CuAgGe4N6 (Amm2)

This crystal was built from CuC2N3 (Cmcm) by making a 2 + 2 superlattice of Cu and Ag (001) planes, then replacing C by Ge.

We optimised the atoms and lattice with plane-wave r2SCAN+rVV10 in VASP, keeping the symmetry.

Computing times, on virtual CPUs of a shared Intel Xeon server
Method | k-points | One run
r2SCAN+rVV10 (VASP) | 9×9×1 | 9.2 min on 16 CPUs
HSE06 (VASP) | 5×5×1 | 94 min on 16 CPUs
One run is the wall time to compute the 24-atom cell from scratch, at fixed geometry with those k-points, plus any analysis of its bands, orbitals and charges, which differs between methods.

An atom moved by 2.5 Å as the cell relaxed, so its bonds may not be those that it was built with. The cell's proportions changed by 27% as it relaxed. A machine-learned potential finds that this structure, once disturbed, distorts and gains at least 230 meV per atom. The density of states is a broadened average over interpolated bands, and can be 20% or more from the value at the Fermi level itself.

data_CuAgGe4N6
_symmetry_space_group_name_H-M 'Amm2'
_symmetry_Int_Tables_number 38
_cell_length_a 36.144
_cell_length_b 3.125
_cell_length_c 5.257
_cell_angle_alpha 90
_cell_angle_beta 90
_cell_angle_gamma 90
loop_
_atom_site_label
_atom_site_fract_x
_atom_site_fract_y
_atom_site_fract_z
Ge1 0.4604 0 0.02
Ge2 0.0396 0 0.4371
Ge3 0.2951 0 0.4909
Ge4 0.1934 0 0.8815
N1 0.5 0 0.2693
N2 0 0 0.6863
N3 0.2105 0 0.5453
N4 0.413 0 0.1647
N5 0.0879 0 0.5522
N6 0.3469 0 0.4963
N7 0.1422 0 0.8846
Ag1 0.3791 0 0.8302
Cu1 0.1167 0 0.2194

Formation energy (eV/atom): r2SCAN+rVV10 gives 0.789
Volume per atom (Å³): r2SCAN+rVV10 gives 12.37
Density of states within 0.4 eV of E_F (states/eV per atom): r2SCAN+rVV10 gives 0.38

It has no band gap in r2SCAN+rVV10.

In r2SCAN+rVV10 it is unstable against its elements.